Relaxed structures: Rb4KH5

Films of Rb4KH5 with (11-20) faces were cut to different thicknesses. Each has the bulk's composition, and bare surfaces. Indices refer to the conventional cell of the ordered crystal (R-3m). On the cubic axes of the simpler crystal in which K and Rb aren't told apart, (11-20) is of the type {110}. The in-plane lattice was held at the bulk's, and all atoms relaxed.

The (11-20) surface of Rb4KH5 (R-3m), 4.1 Å film, relaxed in HSE06:
20
Lattice="17.3696 -0.0002 0 -1.0193 7.2166 0 0 0 15.0722" pbc="T T F"
Rb 13.833 0.696 6.556
Rb 6.624 2.187 6.587
Rb 9.726 5.029 6.587
Rb 2.517 6.52 6.556
H 8.685 0 6.744
H 1.445 1.551 6.766
H 11.789 2.863 6.774
K -0.51 3.608 6.833
H 4.562 4.353 6.774
H 14.906 5.665 6.766
K 0 0 8.239
H 5.071 0.745 8.298
H 15.415 2.057 8.306
H 8.175 3.608 8.328
H 0.935 5.16 8.306
H 11.279 6.472 8.298
Rb 10.236 1.421 8.485
Rb 3.027 2.912 8.516
Rb 13.324 4.305 8.516
Rb 6.114 5.795 8.485

The (11-20) surface of Rb4KH5 (R-3m), 4.1 Å film, relaxed in PBEsol:
20
Lattice="17.108 0 0 -1.0039 7.1074 0 0 0 15.0722" pbc="T T F"
Rb 13.628 0.681 6.55
Rb 6.523 2.155 6.581
Rb 9.581 4.953 6.581
Rb 2.476 6.426 6.55
H 8.554 0 6.757
H 1.426 1.523 6.777
H 11.613 2.818 6.784
K -0.502 3.554 6.81
H 4.491 4.289 6.784
H 14.678 5.584 6.777
K 0 0 8.262
H 4.993 0.736 8.288
H 15.18 2.03 8.295
H 8.052 3.554 8.315
H 0.924 5.077 8.295
H 11.111 6.372 8.288
Rb 10.083 1.399 8.491
Rb 2.978 2.873 8.522
Rb 13.126 4.235 8.522
Rb 6.021 5.708 8.491

The (11-20) surface of Rb4KH5 (R-3m), 4.1 Å film, relaxed in r2SCAN:
20
Lattice="17.3314 0.0023 0 -1.0161 7.1935 0 0 0 15.0722" pbc="T T F"
Rb 13.809 0.686 6.536
Rb 2.506 6.51 6.536
Rb 6.608 2.183 6.568
Rb 9.707 5.013 6.568
H 8.666 0.001 6.726
H 1.437 1.547 6.753
H 11.766 2.853 6.755
K -0.508 3.597 6.808
H 4.549 4.343 6.755
H 14.878 5.649 6.753
K 0 0 8.264
H 5.057 0.746 8.317
H 15.386 2.052 8.32
H 8.158 3.598 8.346
H 0.929 5.144 8.32
H 11.258 6.449 8.317
Rb 10.215 1.416 8.504
Rb 3.014 2.913 8.537
Rb 13.301 4.283 8.537
Rb 6.1 5.78 8.504

The (11-20) surface of Rb4KH5 (R-3m), 6.2 Å film, relaxed in HSE06:
30
Lattice="17.3696 -0.0002 0 -1.0193 7.2166 0 0 0 17.1444" pbc="T T F"
Rb 13.925 0.678 6.522
Rb 6.627 2.161 6.534
Rb 9.723 5.056 6.534
Rb 2.425 6.538 6.522
H 8.685 0 6.588
H 11.81 2.864 6.554
H 4.54 4.353 6.554
H 1.35 1.519 6.66
K -0.51 3.608 6.721
H 15 5.697 6.66
K 0 0 8.572
H 5.041 0.74 8.572
Rb 10.262 1.436 8.572
H 15.398 2.12 8.572
Rb 3.017 2.93 8.572
H 8.175 3.608 8.572
Rb 13.333 4.287 8.572
H 0.952 5.097 8.572
Rb 6.088 5.781 8.572
H 11.31 6.477 8.572
K -0.51 3.608 10.423
H 1.35 1.519 10.485
H 15 5.697 10.485
H 8.685 0 10.557
Rb 13.925 0.678 10.623
Rb 6.627 2.161 10.611
H 11.81 2.864 10.59
H 4.54 4.353 10.59
Rb 9.723 5.056 10.611
Rb 2.425 6.538 10.623

The (11-20) surface of Rb4KH5 (R-3m), 6.2 Å film, relaxed in PBEsol:
30
Lattice="17.108 0 0 -1.0039 7.1074 0 0 0 17.1444" pbc="T T F"
Rb 13.712 0.668 6.545
Rb 2.392 6.44 6.545
H 8.554 0 6.618
Rb 6.528 2.129 6.556
H 11.631 2.819 6.582
H 4.473 4.288 6.582
Rb 9.576 4.978 6.556
H 1.335 1.491 6.689
K -0.502 3.554 6.734
H 14.769 5.617 6.689
K 0 0 8.572
H 4.969 0.729 8.572
Rb 10.107 1.415 8.572
H 15.164 2.089 8.572
Rb 2.976 2.886 8.572
H 8.052 3.554 8.572
Rb 13.128 4.222 8.572
H 0.94 5.018 8.572
Rb 5.997 5.693 8.572
H 11.135 6.379 8.572
K -0.502 3.554 10.411
H 8.554 0 10.526
H 1.335 1.491 10.456
H 14.769 5.617 10.456
Rb 13.712 0.668 10.599
Rb 6.528 2.129 10.588
H 11.631 2.819 10.563
H 4.473 4.288 10.563
Rb 9.576 4.978 10.588
Rb 2.392 6.44 10.599

The (11-20) surface of Rb4KH5 (R-3m), 6.2 Å film, relaxed in r2SCAN:
30
Lattice="17.3314 0.0023 0 -1.0161 7.1935 0 0 0 17.1444" pbc="T T F"
Rb 13.9 0.675 6.514
Rb 6.613 2.154 6.529
H 11.786 2.856 6.545
H 4.529 4.34 6.545
Rb 9.703 5.041 6.529
Rb 2.415 6.521 6.514
H 8.666 0.001 6.585
H 1.344 1.514 6.659
K -0.508 3.597 6.72
H 14.971 5.682 6.659
K 0 0 8.572
H 5.028 0.737 8.572
Rb 10.242 1.433 8.572
H 15.37 2.115 8.572
Rb 3.012 2.923 8.572
H 8.158 3.598 8.572
Rb 13.304 4.273 8.572
H 0.945 5.081 8.572
Rb 6.073 5.762 8.572
H 11.287 6.459 8.572
K -0.508 3.597 10.424
H 1.344 1.514 10.485
H 14.971 5.682 10.485
H 8.666 0.001 10.559
Rb 13.9 0.675 10.63
Rb 6.613 2.154 10.615
H 11.786 2.856 10.599
H 4.529 4.34 10.599
Rb 9.703 5.041 10.615
Rb 2.415 6.521 10.63

The (11-20) surface of Rb4KH5 (R-3m), 8.3 Å film, relaxed in HSE06:
40
Lattice="17.3696 -0.0002 0 -1.0193 7.2166 0 0 0 19.2166" pbc="T T F"
Rb 13.917 0.697 6.501
Rb 6.617 2.169 6.491
Rb 9.733 5.047 6.491
Rb 2.434 6.52 6.501
H 8.685 0 6.609
H 11.816 2.863 6.608
H 4.534 4.354 6.608
H 1.373 1.504 6.715
H 14.977 5.712 6.715
K -0.51 3.608 6.781
H 5.062 0.733 8.384
H 8.175 3.608 8.397
H 11.289 6.483 8.384
K 0 0 8.499
Rb 10.243 1.434 8.498
H 15.409 2.124 8.475
Rb 3.021 2.913 8.537
Rb 13.329 4.303 8.537
H 0.942 5.093 8.475
Rb 6.107 5.783 8.498
Rb 13.839 0.695 10.679
H 1.451 1.484 10.741
Rb 6.617 2.174 10.719
K -0.51 3.608 10.718
Rb 9.733 5.042 10.719
H 14.899 5.732 10.741
Rb 2.511 6.521 10.679
H 8.685 0 10.82
H 11.798 2.875 10.833
H 4.552 4.342 10.833
K 0 0 12.436
H 15.487 2.104 12.502
H 0.863 5.113 12.502
H 5.044 0.746 12.609
H 8.175 3.608 12.607
H 11.307 6.471 12.609
Rb 10.243 1.439 12.725
Rb 2.943 2.912 12.715
Rb 13.407 4.305 12.715
Rb 6.107 5.777 12.725

The (11-20) surface of Rb4KH5 (R-3m), 8.3 Å film, relaxed in PBEsol:
40
Lattice="17.108 0 0 -1.0039 7.1074 0 0 0 19.2166" pbc="T T F"
Rb 13.708 0.684 6.538
Rb 6.518 2.136 6.525
Rb 9.586 4.971 6.525
Rb 2.396 6.424 6.538
H 8.554 0 6.663
H 11.638 2.817 6.658
H 4.467 4.29 6.658
H 1.357 1.478 6.762
K -0.502 3.554 6.796
H 14.747 5.63 6.762
H 4.988 0.724 8.404
H 8.052 3.554 8.417
H 11.116 6.383 8.404
K 0 0 8.542
Rb 10.088 1.412 8.537
H 15.177 2.095 8.495
H 0.927 5.012 8.495
Rb 6.016 5.695 8.537
Rb 2.979 2.871 8.571
Rb 13.125 4.236 8.571
Rb 13.627 0.683 10.646
Rb 2.477 6.425 10.646
H 1.429 1.459 10.722
Rb 6.518 2.142 10.68
K -0.502 3.554 10.675
Rb 9.586 4.966 10.68
H 14.675 5.649 10.722
H 8.554 0 10.8
H 11.618 2.83 10.813
H 4.486 4.278 10.813
K 0 0 12.421
H 15.249 2.076 12.454
H 0.855 5.032 12.454
H 4.968 0.737 12.559
H 8.052 3.554 12.554
H 11.136 6.371 12.559
Rb 10.088 1.417 12.692
Rb 2.898 2.87 12.679
Rb 13.206 4.237 12.679
Rb 6.017 5.69 12.692

The (11-20) surface of Rb4KH5 (R-3m), 8.3 Å film, relaxed in r2SCAN:
40
Lattice="17.3314 0.0023 0 -1.0161 7.1935 0 0 0 19.2166" pbc="T T F"
Rb 13.897 0.692 6.496
Rb 6.603 2.163 6.482
Rb 9.713 5.033 6.482
Rb 2.418 6.504 6.496
H 8.666 0.001 6.611
H 11.794 2.852 6.605
H 4.521 4.344 6.605
H 1.366 1.501 6.718
H 14.95 5.695 6.718
K -0.508 3.597 6.773
H 5.05 0.734 8.396
H 8.158 3.598 8.411
H 11.266 6.462 8.396
K 0 0 8.53
Rb 10.222 1.43 8.524
H 15.383 2.122 8.492
H 0.932 5.074 8.492
Rb 6.093 5.765 8.524
Rb 3.015 2.909 8.56
Rb 13.3 4.287 8.56
Rb 13.808 0.69 10.657
H 1.44 1.477 10.724
Rb 6.601 2.169 10.693
K -0.508 3.597 10.687
Rb 9.714 5.027 10.693
H 14.875 5.719 10.724
Rb 2.507 6.505 10.657
H 8.666 0.001 10.806
H 11.774 2.865 10.82
H 4.542 4.331 10.82
K 0 0 12.443
H 15.458 2.098 12.498
H 0.858 5.097 12.498
H 5.029 0.747 12.612
H 8.158 3.598 12.606
H 11.286 6.449 12.612
Rb 10.221 1.436 12.734
Rb 2.926 2.907 12.721
Rb 13.389 4.289 12.721
Rb 6.095 5.76 12.734
